Relaxed structures: Ag2ZnSnS4

Shear strain was applied to Ag2ZnSnS4 between [110] and [001]. The strain is the decrease of the right angle between them, in hundredths of a radian. Indices refer to the conventional cell of the ordered crystal (I-42m). On the tetragonal axes of the simpler crystal in which Zn and Sn aren't told apart, [001] is of the type <001> and [110] is of the type <100>. Only the atoms relaxed in the strained cells.

Ag2ZnSnS4 (I-42m), relaxed in PBE:
{"group": "I-42m", "cell": {"a": 5.564, "c": 12.171}, "sites": [["Ag", "4d", 0, 0.5, 0.25], ["S", "8i", 0.2442, 0.2442, 0.8842], ["Sn", "2b", 0, 0, 0.5], ["Zn", "2a", 0, 0, 0]]}

Ag2ZnSnS4 (I-42m), +1.8% shear strain between [110] and [001], relaxed in PBE:
{"group": "Cm", "cell": {"a": 7.87, "b": 7.869, "c": 7.187, "beta": 122.15}, "sites": [["Ag", "4b", 0.4967, 0.2498, 0.5], ["S", "2a", 0.1312, 0, 0.7684], ["S", "2a", 0.1426, 0.5, 0.7681], ["S", "4b", 0.1162, 0.2442, 0.2317], ["Sn", "2a", 0.0001, 0.5, 0], ["Zn", "2a", 0.0003, 0, 0]]}

Ag2ZnSnS4 (I-42m), +3.6% shear strain between [110] and [001], relaxed in PBE:
{"group": "Cm", "cell": {"a": 7.87, "b": 7.869, "c": 7.128, "beta": 121.42}, "sites": [["Ag", "4b", 0.4934, 0.2496, 0.5002], ["S", "2a", 0.1341, 0, 0.7684], ["S", "2a", 0.1452, 0.5, 0.7678], ["S", "4b", 0.1165, 0.2442, 0.2317], ["Sn", "2a", 0.0003, 0.5, 0], ["Zn", "2a", 0.0006, 0, 0.9999]]}

Ag2ZnSnS4 (I-42m), +5.4% shear strain between [110] and [001], relaxed in PBE:
{"group": "Cm", "cell": {"a": 7.872, "b": 7.869, "c": 7.069, "beta": 120.69}, "sites": [["Ag", "4b", 0.4902, 0.2494, 0.5004], ["S", "2a", 0.1369, 0, 0.7682], ["S", "2a", 0.1477, 0.5, 0.7674], ["S", "4b", 0.1169, 0.2442, 0.2318], ["Sn", "2a", 0.0005, 0.5, 0.0001], ["Zn", "2a", 0.0008, 0, 0.9998]]}
